Relaxed structures: PtIn2

The amount of Ta in PtIn2 was varied, by putting it in place of one In atom in cells of 48, 24 and 12 atoms. In each cell the atoms and the lattice relaxed.

PtIn2 (Fm-3m), relaxed in LDA (Quantum ESPRESSO):
{"group": "Fm-3m", "cell": {"a": 6.304}, "sites": [["In", "8c", 0.25, 0.25, 0.25], ["Pt", "4a", 0, 0, 0]]}

PtIn2 (Fm-3m), relaxed in MS2 (VASP):
{"group": "Fm-3m", "cell": {"a": 6.362}, "sites": [["In", "8c", 0.25, 0.25, 0.25], ["Pt", "4a", 0, 0, 0]]}

Ta substituting for In in PtIn2 (Fm-3m), 3.12% Ta, relaxed in r2SCAN (our DFT code):
{"group": "I-43m", "cell": {"a": 12.795}, "sites": [["In", "6b", 0, 0, 0.5], ["In", "8c", 0.2473, 0.2473, 0.7527], ["In", "12d", 0, 0.25, 0.5], ["In", "12e", 0, 0, 0.2525], ["In", "24g", 0.0006, 0.2486, 0.2486], ["Pt", "8c", 0.1175, 0.1175, 0.8825], ["Pt", "24g", 0.1241, 0.3742, 0.6258], ["Ta", "2a", 0, 0, 0]]}

Ta substituting for In in PtIn2 (Fm-3m), 3.12% Ta, relaxed in PBEsol (our DFT code):
{"group": "I-43m", "cell": {"a": 12.731}, "sites": [["In", "6b", 0, 0, 0.5], ["In", "8c", 0.2474, 0.2474, 0.7526], ["In", "12d", 0, 0.25, 0.5], ["In", "12e", 0, 0, 0.2525], ["In", "24g", 0.0006, 0.2486, 0.2486], ["Pt", "8c", 0.1176, 0.1176, 0.8824], ["Pt", "24g", 0.1242, 0.3741, 0.6259], ["Ta", "2a", 0, 0, 0]]}

Ta substituting for In in PtIn2 (Fm-3m), 6.25% Ta, relaxed in r2SCAN (our DFT code):
{"group": "F-43m", "cell": {"a": 12.794}, "sites": [["In", "4b", 0, 0, 0.5], ["In", "4c", 0.25, 0.25, 0.25], ["In", "4d", 0.25, 0.25, 0.75], ["In", "24f", 0, 0, 0.2522], ["In", "24g", 0.0029, 0.25, 0.25], ["Pt", "16e", 0.1175, 0.1175, 0.1175], ["Pt", "16e", 0.1252, 0.1252, 0.6252], ["Ta", "4a", 0, 0, 0]]}

Ta substituting for In in PtIn2 (Fm-3m), 6.25% Ta, relaxed in PBEsol (our DFT code):
{"group": "F-43m", "cell": {"a": 12.729}, "sites": [["In", "4b", 0, 0, 0.5], ["In", "4c", 0.25, 0.25, 0.25], ["In", "4d", 0.25, 0.25, 0.75], ["In", "24f", 0, 0, 0.2521], ["In", "24g", 0.0026, 0.25, 0.25], ["Pt", "16e", 0.1179, 0.1179, 0.1179], ["Pt", "16e", 0.1252, 0.1252, 0.6252], ["Ta", "4a", 0, 0, 0]]}

Ta substituting for In in PtIn2 (Fm-3m), 12.5% Ta, relaxed in r2SCAN (our DFT code):
{"group": "P-43m", "cell": {"a": 6.377}, "sites": [["In", "1a", 0, 0, 0], ["In", "3c", 0, 0.5, 0.5], ["In", "3d", 0, 0, 0.5], ["Pt", "4e", 0.2632, 0.2632, 0.7368], ["Ta", "1b", 0.5, 0.5, 0.5]]}

Ta substituting for In in PtIn2 (Fm-3m), 12.5% Ta, relaxed in PBEsol (our DFT code):
{"group": "P-43m", "cell": {"a": 6.342}, "sites": [["In", "1a", 0, 0, 0], ["In", "3c", 0, 0.5, 0.5], ["In", "3d", 0, 0, 0.5], ["Pt", "4e", 0.2624, 0.2624, 0.7376], ["Ta", "1b", 0.5, 0.5, 0.5]]}

Ta substituting for In in PtIn2 (Fm-3m), 12.5% Ta, relaxed in LDA (Quantum ESPRESSO):
{"group": "P-43m", "cell": {"a": 6.279}, "sites": [["In", "1a", 0, 0, 0], ["In", "3c", 0, 0.5, 0.5], ["In", "3d", 0, 0, 0.5], ["Pt", "4e", 0.2615, 0.2615, 0.7385], ["Ta", "1b", 0.5, 0.5, 0.5]]}

Ta substituting for In in PtIn2 (Fm-3m), 12.5% Ta, relaxed in MS2 (VASP):
{"group": "P-43m", "cell": {"a": 6.335}, "sites": [["In", "1a", 0, 0, 0], ["In", "3c", 0, 0.5, 0.5], ["In", "3d", 0, 0, 0.5], ["Pt", "4e", 0.2621, 0.2621, 0.7379], ["Ta", "1b", 0.5, 0.5, 0.5]]}

Ta substituting for In in PtIn2 (Fm-3m), 12.5% Ta, relaxed in HSE06 (our DFT code):
{"group": "P-43m", "cell": {"a": 6.373}, "sites": [["In", "1a", 0, 0, 0], ["In", "3c", 0, 0.5, 0.5], ["In", "3d", 0, 0, 0.5], ["Pt", "4e", 0.2632, 0.2632, 0.7368], ["Ta", "1b", 0.5, 0.5, 0.5]]}

Ta substituting for In in PtIn2 (Fm-3m), 12.5% Ta, relaxed in HSEsol (our DFT code):
{"group": "P-43m", "cell": {"a": 6.313}, "sites": [["In", "1a", 0, 0, 0], ["In", "3c", 0, 0.5, 0.5], ["In", "3d", 0, 0, 0.5], ["Pt", "4e", 0.2623, 0.2623, 0.7377], ["Ta", "1b", 0.5, 0.5, 0.5]]}
